Relaxed structures: La2W2O9

In La2W2O9, one La atom in 4 (site 1 of 2) was replaced by Pr, Eu or Gd. All runs used one cell of 26 atoms, in which the atoms and the lattice relaxed.

La2W2O9 (P-1), relaxed in PBEsol:
{"group": "P-1", "cell": {"a": 6.986, "b": 7.243, "c": 7.306, "alpha": 70.7, "beta": 84.66, "gamma": 83.19}, "sites": [["La", "2i", 0.1219, 0.2738, 0.4036], ["La", "2i", 0.3449, 0.7405, 0.8459], ["O", "2i", 0.0072, 0.2319, 0.0977], ["O", "2i", 0.1514, 0.6469, 0.36], ["O", "2i", 0.1615, 0.4896, 0.7474], ["O", "2i", 0.1809, 0.9046, 0.5317], ["O", "2i", 0.23, 0.08, 0.8281], ["O", "2i", 0.3139, 0.42, 0.0907], ["O", "2i", 0.3539, 0.0584, 0.2033], ["O", "2i", 0.4759, 0.2943, 0.4662], ["O", "2i", 0.4832, 0.7281, 0.1503], ["W", "2i", 0.2244, 0.2691, 0.9413], ["W", "2i", 0.3423, 0.7966, 0.3568]]}

Pr substituting for La (site 1 of 2) in La2W2O9 (P-1), 1 in 4, spin-polarized, relaxed in PBEsol:
26
Lattice="-6.9567 -0.0668 -0.0134 -0.835 -2.3863 -6.7564 -0.6585 -7.3119 0.0508" pbc="T T T"
O -5.799 -8.124 -6.331
O -6.233 -3.468 -6.243
O -2.356 -6.064 -6.073
W -3.285 -4.537 -5.353
O -8.149 -8.48 -5.178
La -3.587 -7.96 -4.967
W -6.042 -2.211 -4.961
Pr -7.141 -6.218 -4.875
O -4.058 -2.863 -4.896
O -4.61 -5.609 -4.757
O -1.816 -4.222 -4.337
O -5.881 -8.045 -3.881
O -6.421 -3.084 -3.443
O -2.004 -6.67 -3.275
O -2.59 -1.687 -2.841
O -6.613 -5.551 -2.401
O -3.858 -4.153 -1.983
W -2.405 -7.548 -1.765
O -4.386 -6.901 -1.807
La -1.332 -3.607 -1.839
La -4.872 -1.794 -1.758
O -0.306 -1.28 -1.537
W -5.165 -5.23 -1.363
O -6.08 -3.721 -0.604
O -2.215 -6.266 -0.498
O -2.647 -1.652 -0.38

Eu substituting for La (site 1 of 2) in La2W2O9 (P-1), 1 in 4, spin-polarized, relaxed in PBEsol:
26
Lattice="-6.9439 -0.0904 -0.0249 -0.8531 -2.3661 -6.7457 -0.682 -7.3427 0.0849" pbc="T T T"
O -5.846 -8.098 -6.282
O -6.23 -3.409 -6.273
O -2.388 -6.09 -6.062
W -3.308 -4.551 -5.343
O -8.176 -8.499 -5.119
W -6.04 -2.199 -4.95
La -3.627 -7.965 -4.924
Eu -7.19 -6.282 -4.898
O -4.055 -2.863 -4.906
O -4.64 -5.607 -4.745
O -1.827 -4.264 -4.329
O -5.893 -8.089 -3.834
O -6.42 -3.104 -3.454
O -2.026 -6.68 -3.216
O -2.592 -1.683 -2.845
O -6.618 -5.565 -2.383
O -3.866 -4.185 -1.985
La -1.338 -3.611 -1.845
La -4.865 -1.812 -1.758
W -2.426 -7.583 -1.728
O -4.409 -6.936 -1.744
O -0.309 -1.293 -1.539
W -5.176 -5.25 -1.349
O -6.077 -3.734 -0.587
O -2.24 -6.335 -0.43
O -2.646 -1.702 -0.386

Gd substituting for La (site 1 of 2) in La2W2O9 (P-1), 1 in 4, spin-polarized, relaxed in PBEsol:
26
Lattice="-6.9239 -0.0892 -0.0147 -0.8401 -2.399 -6.7247 -0.6787 -7.3419 0.0499" pbc="T T T"
O -5.77 -8.192 -6.309
O -6.22 -3.459 -6.241
O -2.375 -6.103 -6.037
W -3.298 -4.572 -5.318
O -8.124 -8.491 -5.175
W -6.014 -2.225 -4.952
La -3.608 -7.989 -4.946
Gd -7.17 -6.328 -4.826
O -4.046 -2.885 -4.849
O -4.645 -5.633 -4.747
O -1.813 -4.283 -4.31
O -5.895 -8.071 -3.859
O -6.409 -3.087 -3.432
O -1.98 -6.717 -3.258
O -2.574 -1.7 -2.834
O -6.592 -5.572 -2.422
O -3.849 -4.185 -1.989
W -2.413 -7.59 -1.754
O -4.383 -6.943 -1.814
La -1.331 -3.626 -1.836
La -4.853 -1.819 -1.757
O -0.311 -1.307 -1.504
W -5.153 -5.262 -1.368
O -6.059 -3.776 -0.569
O -2.218 -6.31 -0.489
O -2.651 -1.666 -0.37
